Relaxed structures: Ga3Al5As3Sb5

In Ga3Al5As3Sb5, every Ga atom was replaced by B or In. Each began in the structure of Ga3Al5As3Sb5, and the atoms and the lattice relaxed within its symmetry.

Ga3Al5As3Sb5 (R3m), relaxed in PBEsol (our DFT code):
{"group": "R3m", "cell": {"a": 4.223, "c": 82.662}, "sites": [["Al", "3a", 0, 0, 0.1291], ["Al", "3a", 0, 0, 0.3754], ["Al", "3a", 0, 0, 0.5011], ["Al", "3a", 0, 0, 0.873], ["Al", "3a", 0, 0, 0.9982], ["As", "3a", 0, 0, 0.1589], ["As", "3a", 0, 0, 0.2794], ["As", "3a", 0, 0, 0.5309], ["Ga", "3a", 0, 0, 0.2497], ["Ga", "3a", 0, 0, 0.6212], ["Ga", "3a", 0, 0, 0.7523], ["Sb", "3a", 0, 0, 0.0305], ["Sb", "3a", 0, 0, 0.4076], ["Sb", "3a", 0, 0, 0.6534], ["Sb", "3a", 0, 0, 0.7841], ["Sb", "3a", 0, 0, 0.9051]]}

Ga3Al5As3Sb5 (R3m), relaxed in vdW-DF2 (VASP):
{"group": "R3m", "cell": {"a": 4.386, "c": 85.76}, "sites": [["Al", "3a", 0, 0, 0.129], ["Al", "3a", 0, 0, 0.3754], ["Al", "3a", 0, 0, 0.5009], ["Al", "3a", 0, 0, 0.8727], ["Al", "3a", 0, 0, 0.9986], ["As", "3a", 0, 0, 0.1586], ["As", "3a", 0, 0, 0.2793], ["As", "3a", 0, 0, 0.5304], ["Ga", "3a", 0, 0, 0.2494], ["Ga", "3a", 0, 0, 0.6217], ["Ga", "3a", 0, 0, 0.7524], ["Sb", "3a", 0, 0, 0.0308], ["Sb", "3a", 0, 0, 0.4074], ["Sb", "3a", 0, 0, 0.6542], ["Sb", "3a", 0, 0, 0.7845], ["Sb", "3a", 0, 0, 0.9047]]}

Ga3Al5As3Sb5 (R3m), relaxed in r2SCAN0+SOC (our DFT code):
{"group": "R3m", "cell": {"a": 4.205, "c": 82.579}, "sites": [["Al", "3a", 0, 0, 0.129], ["Al", "3a", 0, 0, 0.3755], ["Al", "3a", 0, 0, 0.501], ["Al", "3a", 0, 0, 0.8729], ["Al", "3a", 0, 0, 0.9984], ["As", "3a", 0, 0, 0.1588], ["As", "3a", 0, 0, 0.2793], ["As", "3a", 0, 0, 0.5307], ["Ga", "3a", 0, 0, 0.2497], ["Ga", "3a", 0, 0, 0.6216], ["Ga", "3a", 0, 0, 0.7523], ["Sb", "3a", 0, 0, 0.0306], ["Sb", "3a", 0, 0, 0.4076], ["Sb", "3a", 0, 0, 0.6536], ["Sb", "3a", 0, 0, 0.7841], ["Sb", "3a", 0, 0, 0.9051]]}

B3Al5As3Sb5 (R3m), relaxed in PBEsol (our DFT code):
{"group": "R3m", "cell": {"a": 3.973, "c": 79.527}, "sites": [["Al", "3a", 0, 0, 0.1277], ["Al", "3a", 0, 0, 0.3762], ["Al", "3a", 0, 0, 0.5023], ["Al", "3a", 0, 0, 0.8771], ["Al", "3a", 0, 0, 0.9955], ["As", "3a", 0, 0, 0.1584], ["As", "3a", 0, 0, 0.2787], ["As", "3a", 0, 0, 0.5331], ["B", "3a", 0, 0, 0.2528], ["B", "3a", 0, 0, 0.6195], ["B", "3a", 0, 0, 0.7516], ["Sb", "3a", 0, 0, 0.0286], ["Sb", "3a", 0, 0, 0.4097], ["Sb", "3a", 0, 0, 0.648], ["Sb", "3a", 0, 0, 0.7802], ["Sb", "3a", 0, 0, 0.9107]]}

B3Al5As3Sb5 (R3m), relaxed in vdW-DF2 (VASP):
{"group": "R3m", "cell": {"a": 4.134, "c": 81.47}, "sites": [["Al", "3a", 0, 0, 0.0045], ["Al", "3a", 0, 0, 0.1234], ["Al", "3a", 0, 0, 0.498], ["Al", "3a", 0, 0, 0.6242], ["Al", "3a", 0, 0, 0.8726], ["As", "3a", 0, 0, 0.4671], ["As", "3a", 0, 0, 0.7212], ["As", "3a", 0, 0, 0.8417], ["B", "3a", 0, 0, 0.2482], ["B", "3a", 0, 0, 0.3799], ["B", "3a", 0, 0, 0.7471], ["Sb", "3a", 0, 0, 0.0896], ["Sb", "3a", 0, 0, 0.2194], ["Sb", "3a", 0, 0, 0.3513], ["Sb", "3a", 0, 0, 0.5905], ["Sb", "3a", 0, 0, 0.9711]]}

B3Al5As3Sb5 (R3m), relaxed in r2SCAN0+SOC (our DFT code):
{"group": "R3m", "cell": {"a": 3.967, "c": 79.352}, "sites": [["Al", "3a", 0, 0, 0.1276], ["Al", "3a", 0, 0, 0.376], ["Al", "3a", 0, 0, 0.5021], ["Al", "3a", 0, 0, 0.8769], ["Al", "3a", 0, 0, 0.9956], ["As", "3a", 0, 0, 0.1583], ["As", "3a", 0, 0, 0.2787], ["As", "3a", 0, 0, 0.5329], ["B", "3a", 0, 0, 0.2528], ["B", "3a", 0, 0, 0.6198], ["B", "3a", 0, 0, 0.7518], ["Sb", "3a", 0, 0, 0.0287], ["Sb", "3a", 0, 0, 0.4095], ["Sb", "3a", 0, 0, 0.6483], ["Sb", "3a", 0, 0, 0.7805], ["Sb", "3a", 0, 0, 0.9105]]}

In3Al5As3Sb5 (R3m), relaxed in PBEsol (our DFT code):
{"group": "R3m", "cell": {"a": 4.328, "c": 84.938}, "sites": [["Al", "3a", 0, 0, 0.0001], ["Al", "3a", 0, 0, 0.1293], ["Al", "3a", 0, 0, 0.4996], ["Al", "3a", 0, 0, 0.6248], ["Al", "3a", 0, 0, 0.87], ["As", "3a", 0, 0, 0.4705], ["As", "3a", 0, 0, 0.7207], ["As", "3a", 0, 0, 0.841], ["In", "3a", 0, 0, 0.2469], ["In", "3a", 0, 0, 0.3772], ["In", "3a", 0, 0, 0.7516], ["Sb", "3a", 0, 0, 0.0981], ["Sb", "3a", 0, 0, 0.214], ["Sb", "3a", 0, 0, 0.3439], ["Sb", "3a", 0, 0, 0.5936], ["Sb", "3a", 0, 0, 0.9687]]}

In3Al5As3Sb5 (R3m), relaxed in vdW-DF2 (VASP):
{"group": "R3m", "cell": {"a": 4.494, "c": 88.32}, "sites": [["Al", "3a", 0, 0, 0.1296], ["Al", "3a", 0, 0, 0.4997], ["Al", "3a", 0, 0, 0.6247], ["Al", "3a", 0, 0, 0.87], ["Al", "3a", 0, 0, 0.9998], ["As", "3a", 0, 0, 0.4709], ["As", "3a", 0, 0, 0.7208], ["As", "3a", 0, 0, 0.8413], ["In", "3a", 0, 0, 0.2468], ["In", "3a", 0, 0, 0.3769], ["In", "3a", 0, 0, 0.7518], ["Sb", "3a", 0, 0, 0.0985], ["Sb", "3a", 0, 0, 0.2137], ["Sb", "3a", 0, 0, 0.3434], ["Sb", "3a", 0, 0, 0.5937], ["Sb", "3a", 0, 0, 0.9685]]}

In3Al5As3Sb5 (R3m), relaxed in r2SCAN0+SOC (our DFT code):
{"group": "R3m", "cell": {"a": 4.311, "c": 84.843}, "sites": [["Al", "3a", 0, 0, 0], ["Al", "3a", 0, 0, 0.1291], ["Al", "3a", 0, 0, 0.4996], ["Al", "3a", 0, 0, 0.6247], ["Al", "3a", 0, 0, 0.8702], ["As", "3a", 0, 0, 0.4706], ["As", "3a", 0, 0, 0.7207], ["As", "3a", 0, 0, 0.8412], ["In", "3a", 0, 0, 0.2471], ["In", "3a", 0, 0, 0.3771], ["In", "3a", 0, 0, 0.7515], ["Sb", "3a", 0, 0, 0.0979], ["Sb", "3a", 0, 0, 0.2142], ["Sb", "3a", 0, 0, 0.3439], ["Sb", "3a", 0, 0, 0.5936], ["Sb", "3a", 0, 0, 0.9687]]}

In3Al5As3Sb5 (R3m), held on the lattice of Ga3Al5As3Sb5, relaxed in r2SCAN (our DFT code):
{"group": "R3m", "cell": {"a": 4.232, "c": 82.892}, "sites": [["Al", "3a", 0, 0, 0.0001], ["Al", "3a", 0, 0, 0.1295], ["Al", "3a", 0, 0, 0.4997], ["Al", "3a", 0, 0, 0.6248], ["Al", "3a", 0, 0, 0.87], ["As", "3a", 0, 0, 0.4706], ["As", "3a", 0, 0, 0.7206], ["As", "3a", 0, 0, 0.8408], ["In", "3a", 0, 0, 0.2468], ["In", "3a", 0, 0, 0.3771], ["In", "3a", 0, 0, 0.7515], ["Sb", "3a", 0, 0, 0.0983], ["Sb", "3a", 0, 0, 0.2139], ["Sb", "3a", 0, 0, 0.3439], ["Sb", "3a", 0, 0, 0.5937], ["Sb", "3a", 0, 0, 0.9687]]}

In3Al5As3Sb5 (R3m), held on the lattice of Ga3Al5As3Sb5, relaxed in PBEsol (our DFT code):
{"group": "R3m", "cell": {"a": 4.223, "c": 82.662}, "sites": [["Al", "3a", 0, 0, 0.0001], ["Al", "3a", 0, 0, 0.1297], ["Al", "3a", 0, 0, 0.4997], ["Al", "3a", 0, 0, 0.6248], ["Al", "3a", 0, 0, 0.8699], ["As", "3a", 0, 0, 0.4704], ["As", "3a", 0, 0, 0.7207], ["As", "3a", 0, 0, 0.8407], ["In", "3a", 0, 0, 0.2467], ["In", "3a", 0, 0, 0.3772], ["In", "3a", 0, 0, 0.7516], ["Sb", "3a", 0, 0, 0.0984], ["Sb", "3a", 0, 0, 0.2138], ["Sb", "3a", 0, 0, 0.344], ["Sb", "3a", 0, 0, 0.5936], ["Sb", "3a", 0, 0, 0.9687]]}

In3Al5As3Sb5 (R3m), held on the lattice of Ga3Al5As3Sb5, relaxed in vdW-DF2 (VASP):
{"group": "R3m", "cell": {"a": 4.386, "c": 85.761}, "sites": [["Al", "3a", 0, 0, 0.1298], ["Al", "3a", 0, 0, 0.4998], ["Al", "3a", 0, 0, 0.6249], ["Al", "3a", 0, 0, 0.87], ["Al", "3a", 0, 0, 0.9999], ["As", "3a", 0, 0, 0.4708], ["As", "3a", 0, 0, 0.7207], ["As", "3a", 0, 0, 0.8411], ["In", "3a", 0, 0, 0.2467], ["In", "3a", 0, 0, 0.3769], ["In", "3a", 0, 0, 0.7517], ["Sb", "3a", 0, 0, 0.0986], ["Sb", "3a", 0, 0, 0.2137], ["Sb", "3a", 0, 0, 0.3434], ["Sb", "3a", 0, 0, 0.5938], ["Sb", "3a", 0, 0, 0.9685]]}

In3Al5As3Sb5 (R3m), held on the lattice of Ga3Al5As3Sb5, relaxed in r2SCAN0+SOC (our DFT code):
{"group": "R3m", "cell": {"a": 4.205, "c": 82.58}, "sites": [["Al", "3a", 0, 0, 0.13], ["Al", "3a", 0, 0, 0.3752], ["Al", "3a", 0, 0, 0.5003], ["Al", "3a", 0, 0, 0.8706], ["Al", "3a", 0, 0, 0.9999], ["As", "3a", 0, 0, 0.1591], ["As", "3a", 0, 0, 0.2794], ["As", "3a", 0, 0, 0.5295], ["In", "3a", 0, 0, 0.2485], ["In", "3a", 0, 0, 0.6229], ["In", "3a", 0, 0, 0.7532], ["Sb", "3a", 0, 0, 0.0313], ["Sb", "3a", 0, 0, 0.4063], ["Sb", "3a", 0, 0, 0.656], ["Sb", "3a", 0, 0, 0.786], ["Sb", "3a", 0, 0, 0.9018]]}
